Trigonal Fe2PdAl3 from first principles

This crystal was modelled from FeAl (Pm-3m) by replacing 33.3% of the Fe by Pd in an ordered pattern.

Our DFT code relaxed the cell in r2SCAN, with our DFT code's soft PAW datasets, plane waves to 500 eV, Gaussian smearing of 0.1 eV. A copy was also relaxed with the hybrid HSE06 (our DFT code) and PBEsol (our DFT code).

Computing times, on virtual CPUs of a shared Intel Xeon server
Method | k-points | One run
r2SCAN (our DFT code) | 11×11×8 | 66 s on 1 CPU
r2SCAN (VASP) | 11×11×8 | not given
PBEsol (our DFT code) | 11×11×8 | 45 s on 1 CPU
MS-B86bl (VASP) | 11×11×8 | not given
r2SCAN+SOC (VASP) | 11×11×8 | not given
r2SCAN+rVV10 (our DFT code) | 11×11×8 | 40 s on 1 CPU
HSE06 (our DFT code) | 9×9×7 | 64 s on 4 CPUs
HISS (our DFT code) | 9×9×7 | 81 s on 4 CPUs
RPA@PBEsol (VASP) | n/a | not given
PBEsol+DMFT (w2dynamics) | 14×14×10 | not given
One run is the wall time to compute the 6-atom cell from scratch, at fixed geometry with those k-points, plus any analysis of its bands, orbitals and charges, which differs between methods. The RPA's time for a cell covers about twenty starts of its program, on the primitive cell and several k-meshes, which count as one run. DMFT's k-points and times are for primitive cells, which can have fewer atoms, and one run covers its bands and all the iterations of its loop.

The properties listed below are for a state with no moment on Fe. HSE06 tends to make a metal's bands too wide and its moments too large, so a GGA is often nearer to measurement. The density of states is a broadened average over interpolated bands, and can be 20% or more from the value at the Fermi level itself. A review of the runs doubts the volume per atom and formation energy from HSE06 (our DFT code) and HISS (our DFT code), as a missing or small moment may come from starting with too little spin, or none.

Property | r2SCAN | HSE06 | PBEsol
Formation energy (eV/atom) | −0.381 | −0.261 | −0.531
Volume per atom (Å³) | 12.29 | 12.19 | 12.22
Bulk modulus (GPa) | n/a | 188 | 187
Density of states within 0.4 eV of E_F (states/eV per atom) | 0.48 | 0.21 | 0.78
Shear modulus (GPa) | n/a | 129 | 115

It has no band gap in r2SCAN, and the states at the Fermi level are mainly Fe d. It has none in HSE06 or HISS either. The force field EAM disagrees on the volume per atom, giving 14.09 Å³. The machine-learned potential MACE-MPA-0 disagrees on the shear modulus, giving 74 GPa. Dynamical mean-field theory (PBEsol+DMFT in w2dynamics; U = 6.6 eV and J = 0.82 eV on Fe d; U = 5.1 eV and J = 0.7 eV on Pd d) describes the paramagnet at 600 K. Such results depend on U and J. The paramagnet is a Fermi liquid. It has a mass enhancement of 1.5 and no large unscreened d moment.

At 0 K, r2SCAN finds no imaginary vibration at the zone centre. Its r2SCAN energy of mixing from FeAl and PdAl in the Pm-3m structure is −7 meV/atom. The RPA's numerical error is about 5 meV per atom in a crystal with a clear gap and 15 in one without (40 in a magnetic metal), or at times three times that, so it doesn't resolve smaller differences. Its formation energies count from magnetic elements whose own energies can be 0.1 to 0.2 eV per atom off. In RPA@PBEsol (VASP), at the r2SCAN geometry and so with some strain energy, this crystal's formation energy from the elements is −0.444 eV/atom, and its energy of mixing from FeAl and PdAl in the Pm-3m structure is 23.8 meV/atom.

data_Fe2PdAl3
_symmetry_space_group_name_H-M 'P-3m1'
_symmetry_Int_Tables_number 164
_cell_length_a 4.106
_cell_length_b 4.106
_cell_length_c 5.048
_cell_angle_alpha 90
_cell_angle_beta 90
_cell_angle_gamma 120
loop_
_atom_site_label
_atom_site_fract_x
_atom_site_fract_y
_atom_site_fract_z
Al1 0.3333 0.6667 0.1887
Al2 0 0 0.5
Pd1 0 0 0
Fe1 0.6667 0.3333 0.3294